Computed properties of LaNiRuGe2 (I-4m2)

The starting structure is a calculated one, made by putting other elements into a structure from the Materials Project or the Crystallography Open Database and relaxing it with the learned potential PET-OMat.

How was it computed?
The geometry is from r2SCAN (our DFT code, 500 eV cutoff) under symmetry constraints. Values from the hybrid HSE06 (our DFT code) follow a separate relaxation.

Computing times, on virtual CPUs of a shared AMD EPYC server
Method | k-points | One run
r2SCAN (our DFT code) | 9×9×9 | 72 s on 1 CPU
TM (VASP) | 9×9×9 | not given
r2SCAN+rVV10 (our DFT code) | 9×9×9 | 33 s on 1 CPU
HSE06 (our DFT code) | 7×7×7 | 66 s on 4 CPUs
HSE12s (our DFT code) | 7×7×7 | 73 s on 4 CPUs
One run is the wall time to compute the 5-atom cell from scratch, at fixed geometry with those k-points, plus any analysis of its bands, orbitals and charges, which differs between methods.

The properties listed below are for a state with no moment on Ni. The plasma energy is the unscreened one, from the bands' slopes on the Fermi surface, which was sampled on a fine grid of its own, and not on the k-mesh. It is not the plasmon's energy, which is shifted by transitions between bands. Among metals that have been measured, Drude fits to optical data mostly come within 10% of such values for simple and noble metals. They are up to about 40% lower for transition metals and their compounds, and lower still for strongly correlated ones. The mean over directions is a root mean square, and can be far from the value in any one direction: here the values in the basal plane and along c differ by a factor of up to 1.6. The resistivity is only the part that phonons cause in a perfect, ordered crystal, by the Boltzmann equation with harmonic phonons and no thermal expansion. In tests, half of 74 compounds measured 1.1 to 2 times r2SCAN's value, or 1.2 to 2.1 times PBEsol's, in part from their defects. A quarter measured more, carbides often several times as much, and a few about a third less than was computed. The mean over directions is the inverse of the mean conductivity, and is near a polycrystal's value. HSE06 tends to make a metal's bands too wide and its moments too large, so a GGA is often nearer to measurement.

Where are the atoms?
data_LaNiRuGe2
_symmetry_space_group_name_H-M 'I-4m2'
_symmetry_Int_Tables_number 119
_cell_length_a 4.101
_cell_length_b 4.101
_cell_length_c 10.76
_cell_angle_alpha 90
_cell_angle_beta 90
_cell_angle_gamma 90
loop_
_atom_site_label
_atom_site_fract_x
_atom_site_fract_y
_atom_site_fract_z
Ni1 0.5 0 0.25
Ge1 0 0 0.3687
Ru1 0 0.5 0.25
La1 0 0 0

What does the calculation predict?
Property | Method and value
Formation energy (eV/atom) | r2SCAN gives −0.679, HSE06 gives −0.750
Volume per atom (Å³) | r2SCAN gives 18.09, HSE06 gives 17.90
Resistivity from phonons at 300 K (mean over directions), in μΩ cm | r2SCAN gives 22.3
Drude plasma energy (mean over directions), in eV | r2SCAN gives 3.95

It has no band gap in r2SCAN. It has none in HSE06 or HSE12s either.

What is known of its stability?
At 0 K, r2SCAN finds no imaginary vibration in a supercell of 320 atoms.